Ru3Cu3Al2 (R-3m)

This crystal was derived from Ag3Cu3Al2 (R-3m; itself made from Cu3Al by substitution) by replacing Ag by Ru.

PBEsol: plane-wave DFT, gave the structure
PET-OMat-S: machine-learned potential, relaxed for itself

Computing times, on virtual CPUs of a shared Intel Xeon (Granite Rapids) server
Method | k-points | One run
PBEsol | 10×10×10 | 1.8 min on 1 CPU
r2SCAN | 10×10×10 | 2.7 min on 1 CPU
PET-OMat-S | n/a | under 1 s on 1 CPU
One run is the wall time to compute the 8-atom cell from scratch, at fixed geometry with those k-points, plus any analysis of its bands, orbitals and charges, which differs between methods.

A machine-learned potential finds that this structure, once disturbed, distorts and gains at least 30 meV per atom. The density of states is a broadened average over interpolated bands, and can be 20% or more from the value at the Fermi level itself.

The crystal is trigonal (R-3m). Its primitive cell in extended XYZ format, in Å:
8
Lattice="2.0946 3.6279 0 -2.0946 3.6279 0 0 -2.4186 6.6776" pbc="T T T"
Al 0 0 4.841
Al 0 4.837 1.836
Cu 0 0 0
Cu 0 0 2.355
Cu 0 4.837 4.323
Ru 0 2.419 5.898
Ru 0 2.419 0.779
Ru 0 2.419 3.339

Property | Method and value
Formation energy (eV/atom) | PBEsol gives −0.086, PET-OMat-S gives −0.091
Volume per atom (Å³) | PBEsol gives 12.69, PET-OMat-S gives 13.12
Bulk modulus (GPa) | PET-OMat-S gives 183
Density of states at E_F (states/eV per atom) | PBEsol gives 0.72

It has no band gap in PBEsol, and the states at the Fermi level are mainly Ru d.

At 0 K, PET-OMat-S finds it unstable, with imaginary vibration in a supercell of 32 atoms (down to 37i cm⁻¹).